Relaxed structures: Ca2Pt2Ga

In Ca2Pt2Ga, a fraction x of the Ca atoms was replaced by Sr. Every composition used one cell of 10 atoms with 4 of these sites, and the atoms and the lattice relaxed.

Ca2Pt2Ga (C2/m), relaxed in r2SCAN (our DFT code):
{"group": "C2/m", "cell": {"a": 7.05, "b": 8.87, "c": 4.199, "beta": 126.47}, "sites": [["Ca", "4g", 0, 0.3043, 0], ["Ga", "2c", 0, 0, 0.5], ["Pt", "4i", 0.2454, 0.5, 0.7454]]}

Ca2Pt2Ga (C2/m), relaxed in PBEsol (our DFT code):
{"group": "C2/m", "cell": {"a": 7.004, "b": 8.784, "c": 4.189, "beta": 126.66}, "sites": [["Ca", "4g", 0, 0.3035, 0], ["Ga", "2c", 0, 0, 0.5], ["Pt", "4i", 0.2439, 0.5, 0.7439]]}

Ca2Pt2Ga (C2/m), relaxed in BEEF-vdW (VASP):
{"group": "C2/m", "cell": {"a": 7.191, "b": 8.894, "c": 4.282, "beta": 126.47}, "sites": [["Ca", "4g", 0, 0.3038, 0], ["Ga", "2c", 0, 0, 0.5], ["Pt", "4i", 0.2439, 0.5, 0.7434]]}

Ca2Pt2Ga (C2/m), relaxed in r2SCAN+SOC (our DFT code):
{"group": "C2/m", "cell": {"a": 7.028, "b": 8.897, "c": 4.201, "beta": 126.7}, "sites": [["Ca", "4g", 0, 0.3048, 0], ["Ga", "2c", 0, 0, 0.5], ["Pt", "4i", 0.2456, 0.5, 0.7455]]}

Ca2Pt2Ga (C2/m), relaxed in HISS (our DFT code):
{"group": "C2/m", "cell": {"a": 7.056, "b": 8.961, "c": 4.179, "beta": 126.21}, "sites": [["Ca", "4g", 0, 0.3057, 0], ["Ga", "2c", 0, 0, 0.5], ["Pt", "4i", 0.2483, 0.5, 0.749]]}

Ca2Pt2Ga (C2/m), relaxed in HSE06 (our DFT code):
{"group": "C2/m", "cell": {"a": 7.071, "b": 8.923, "c": 4.206, "beta": 126.39}, "sites": [["Ca", "4g", 0, 0.3048, 0], ["Ga", "2c", 0, 0, 0.5], ["Pt", "4i", 0.2468, 0.5, 0.747]]}

SrCa3Pt4Ga2 (C2), relaxed in PBEsol (our DFT code):
{"group": "C2", "cell": {"a": 7.038, "b": 8.968, "c": 7.032, "beta": 106.46}, "sites": [["Ca", "2a", 0, 0.3057, 0], ["Ca", "2b", 0, 0.1945, 0.5], ["Ca", "2b", 0, 0.8049, 0.5], ["Ga", "4c", 0.2487, 0.4988, 0.7501], ["Pt", "4c", 0.1255, 0.0026, 0.8695], ["Pt", "4c", 0.1291, 0.4964, 0.3756], ["Sr", "2a", 0, 0.6995, 0]]}

SrCa3Pt4Ga2 (C2), relaxed in BEEF-vdW (VASP):
{"group": "C2", "cell": {"a": 7.231, "b": 9.085, "c": 7.226, "beta": 106.89}, "sites": [["Ca", "2a", 0, 0.3058, 0], ["Ca", "2b", 0, 0.194, 0.5], ["Ca", "2b", 0, 0.805, 0.5], ["Ga", "4c", 0.249, 0.4994, 0.7503], ["Pt", "4c", 0.1254, 0.0026, 0.869], ["Pt", "4c", 0.1292, 0.496, 0.3763], ["Sr", "2a", 0, 0.699, 0]]}

SrCa3Pt4Ga2 (C2), relaxed in r2SCAN+SOC (our DFT code):
{"group": "C2", "cell": {"a": 7.063, "b": 9.08, "c": 7.065, "beta": 106.48}, "sites": [["Ca", "2a", 0, 0.3074, 0], ["Ca", "2b", 0, 0.1925, 0.5], ["Ca", "2b", 0, 0.8065, 0.5], ["Ga", "4c", 0.2487, 0.4988, 0.7498], ["Pt", "4c", 0.1244, 0.0027, 0.8707], ["Pt", "4c", 0.128, 0.4961, 0.3767], ["Sr", "2a", 0, 0.6984, 0]]}

SrCa3Pt4Ga2 (C2), relaxed in HISS (our DFT code):
{"group": "C2", "cell": {"a": 7.101, "b": 9.135, "c": 7.091, "beta": 107.29}, "sites": [["Ca", "2a", 0, 0.3083, 0], ["Ca", "2b", 0, 0.1914, 0.5], ["Ca", "2b", 0, 0.8076, 0.5], ["Ga", "4c", 0.2481, 0.4987, 0.7497], ["Pt", "4c", 0.1229, 0.0022, 0.8721], ["Pt", "4c", 0.1264, 0.4967, 0.3774], ["Sr", "2a", 0, 0.6976, 0]]}

SrCaPt2Ga (C2), relaxed in r2SCAN (our DFT code):
{"group": "C2", "cell": {"a": 7.117, "b": 9.245, "c": 4.248, "beta": 126.59}, "sites": [["Ca", "2a", 0, 0.3093, 0], ["Ga", "2b", 0, 0.9971, 0.5], ["Pt", "4c", 0.2491, 0.4986, 0.7492], ["Sr", "2a", 0, 0.6964, 0]]}

SrCaPt2Ga (C2), relaxed in PBEsol (our DFT code):
{"group": "C2", "cell": {"a": 7.06, "b": 9.146, "c": 4.232, "beta": 126.79}, "sites": [["Ca", "2a", 0, 0.3078, 0], ["Ga", "2b", 0, 0.9972, 0.5], ["Pt", "4c", 0.2466, 0.4987, 0.7466], ["Sr", "2a", 0, 0.6975, 0]]}

SrCaPt2Ga (C2), relaxed in BEEF-vdW (VASP):
{"group": "C2", "cell": {"a": 7.259, "b": 9.275, "c": 4.328, "beta": 126.59}, "sites": [["Ca", "2a", 0, 0.3082, 0], ["Ga", "2b", 0, 0.9972, 0.5], ["Pt", "4c", 0.247, 0.4987, 0.7467], ["Sr", "2a", 0, 0.6972, 0]]}

SrCaPt2Ga (C2), relaxed in r2SCAN+SOC (our DFT code):
{"group": "C2", "cell": {"a": 7.098, "b": 9.263, "c": 4.252, "beta": 126.78}, "sites": [["Ca", "2a", 0, 0.6901, 0], ["Ga", "2b", 0, 0.0031, 0.5], ["Pt", "4c", 0.2493, 0.5014, 0.7496], ["Sr", "2a", 0, 0.304, 0]]}

SrCaPt2Ga (C2), relaxed in HISS (our DFT code):
{"group": "C2", "cell": {"a": 7.123, "b": 9.311, "c": 4.229, "beta": 126.33}, "sites": [["Ca", "2a", 0, 0.3107, 0], ["Ga", "2b", 0, 0.9972, 0.5], ["Pt", "4c", 0.2482, 0.9985, 0.2477], ["Sr", "2a", 0, 0.6951, 0]]}

SrCaPt2Ga (C2), relaxed in HSE06 (our DFT code):
{"group": "C2", "cell": {"a": 7.131, "b": 9.304, "c": 4.247, "beta": 126.47}, "sites": [["Ca", "2a", 0, 0.3098, 0], ["Ga", "2b", 0, 0.9971, 0.5], ["Pt", "4c", 0.2498, 0.9986, 0.2494], ["Sr", "2a", 0, 0.6959, 0]]}

Sr3CaPt4Ga2 (C2), relaxed in PBEsol (our DFT code):
{"group": "C2", "cell": {"a": 7.096, "b": 9.297, "c": 7.096, "beta": 106.26}, "sites": [["Ca", "2a", 0, 0.311, 0], ["Ga", "4c", 0.2491, 0.9981, 0.2501], ["Pt", "4c", 0.1242, 0.4968, 0.3711], ["Pt", "4c", 0.1275, 0.0017, 0.8768], ["Sr", "2a", 0, 0.6971, 0], ["Sr", "2b", 0, 0.1953, 0.5], ["Sr", "2b", 0, 0.8034, 0.5]]}

Sr3CaPt4Ga2 (C2), relaxed in BEEF-vdW (VASP):
{"group": "C2", "cell": {"a": 7.301, "b": 9.423, "c": 7.303, "beta": 106.79}, "sites": [["Ca", "2a", 0, 0.3112, 0], ["Ga", "4c", 0.2487, 0.9981, 0.2505], ["Pt", "4c", 0.1237, 0.4968, 0.3707], ["Pt", "4c", 0.1275, 0.0017, 0.8778], ["Sr", "2a", 0, 0.6969, 0], ["Sr", "2b", 0, 0.195, 0.5], ["Sr", "2b", 0, 0.8037, 0.5]]}

Sr3CaPt4Ga2 (C2), relaxed in r2SCAN+SOC (our DFT code):
{"group": "C2", "cell": {"a": 7.138, "b": 9.413, "c": 7.144, "beta": 106.41}, "sites": [["Ca", "2a", 0, 0.3136, 0], ["Ga", "4c", 0.2492, 0.998, 0.25], ["Pt", "4c", 0.1226, 0.4967, 0.3728], ["Pt", "4c", 0.1259, 0.0016, 0.8786], ["Sr", "2a", 0, 0.6954, 0], ["Sr", "2b", 0, 0.1935, 0.5], ["Sr", "2b", 0, 0.8047, 0.5]]}

Sr3CaPt4Ga2 (C2), relaxed in HISS (our DFT code):
{"group": "C2", "cell": {"a": 7.172, "b": 9.459, "c": 7.169, "beta": 107.16}, "sites": [["Ca", "2a", 0, 0.3146, 0], ["Ga", "4c", 0.2487, 0.9984, 0.25], ["Pt", "4c", 0.1211, 0.4971, 0.3743], ["Pt", "4c", 0.1243, 0.0009, 0.8794], ["Sr", "2a", 0, 0.6942, 0], ["Sr", "2b", 0, 0.1927, 0.5], ["Sr", "2b", 0, 0.8057, 0.5]]}

Sr2Pt2Ga (C2/m), relaxed in r2SCAN (our DFT code):
{"group": "C2/m", "cell": {"a": 7.205, "b": 9.538, "c": 4.299, "beta": 126.63}, "sites": [["Ga", "2c", 0, 0, 0.5], ["Pt", "4i", 0.2464, 0, 0.2461], ["Sr", "4g", 0, 0.3071, 0]]}

Sr2Pt2Ga (C2/m), relaxed in PBEsol (our DFT code):
{"group": "C2/m", "cell": {"a": 7.129, "b": 9.436, "c": 4.281, "beta": 126.89}, "sites": [["Ga", "2c", 0, 0, 0.5], ["Pt", "4i", 0.2496, 0.5, 0.7496], ["Sr", "4g", 0, 0.3056, 0]]}

Sr2Pt2Ga (C2/m), relaxed in BEEF-vdW (VASP):
{"group": "C2/m", "cell": {"a": 7.345, "b": 9.558, "c": 4.38, "beta": 126.58}, "sites": [["Ga", "2c", 0, 0, 0.5], ["Pt", "4i", 0.2493, 0, 0.2492], ["Sr", "4g", 0, 0.3058, 0]]}

Sr2Pt2Ga (C2/m), relaxed in r2SCAN+SOC (our DFT code):
{"group": "C2/m", "cell": {"a": 7.183, "b": 9.55, "c": 4.302, "beta": 126.74}, "sites": [["Ga", "2c", 0, 0, 0.5], ["Pt", "4i", 0.246, 0, 0.246], ["Sr", "4g", 0, 0.3076, 0]]}

Sr2Pt2Ga (C2/m), relaxed in HISS (our DFT code):
{"group": "C2/m", "cell": {"a": 7.211, "b": 9.598, "c": 4.282, "beta": 126.4}, "sites": [["Ga", "2c", 0, 0, 0.5], ["Pt", "4i", 0.2435, 0, 0.243], ["Sr", "4g", 0, 0.3087, 0]]}
